Computed properties of Ta2PtNiSi2 (P21/m)

This crystal was derived from Ti2PtNiSi2 (P21/m; itself made from TiPtSi by substitution) by replacing Ti by Ta.

How was it computed?
VASP relaxed the cell in PBEsol, with PBE PAW potentials (Si, Ni, Ta_pv, Pt), a 450 eV cutoff, Gaussian smearing of 0.1 eV. That geometry also served for r2SCAN+rVV10 (VASP). A copy was also relaxed with the machine-learned potential MACE-MPA-0.

Computing times, on virtual CPUs of a shared server
Method | k-points | One run
PBEsol (VASP) | 5×9×5 | 2.1 min on 4 CPUs
r2SCAN+rVV10 (VASP) | 5×9×5 | 5.2 min on 12 CPUs
MACE-MPA-0 | n/a | under 1 s on 1 CPU
One run is the wall time to compute the 12-atom cell from scratch, at fixed geometry with those k-points, plus any analysis of its bands, orbitals and charges, which differs between methods.

The density of states is a broadened average over interpolated bands, and can be 20% or more from the value at the Fermi level itself. The properties listed below are for a state with no moment on Ni.

What does the calculation predict?
Method | Formation energy (eV/atom) | Volume per atom (Å³) | Bulk modulus (GPa) | Density of states within 0.4 eV of E_F (states/eV per atom)
PBEsol | −0.769 | 14.02 | n/a | 0.45
MACE-MPA-0 | −0.715 | 14.25 | 257 | n/a
r2SCAN+rVV10 | n/a | n/a | n/a | 0.41

It has no band gap in PBEsol, and the states at the Fermi level are mainly Ta d and Ni d.

What is known of its stability?
At 0 K, MACE-MPA-0 finds no imaginary vibration in a supercell of 48 atoms.

Where are the atoms?
{"space_group": "P21/m (No. 11)", "abc_angstrom": [6.282, 3.739, 7.168], "angles": [90, 92.07, 90], "sites": [["Si", "2e", 0.2913, 0.75, 0.3954], ["Si", "2e", 0.2353, 0.25, 0.8675], ["Ta", "2e", 0.0182, 0.75, 0.6637], ["Ta", "2e", 0.4782, 0.25, 0.1831], ["Ni", "2e", 0.3373, 0.25, 0.5713], ["Pt", "2e", 0.1535, 0.75, 0.0676]]}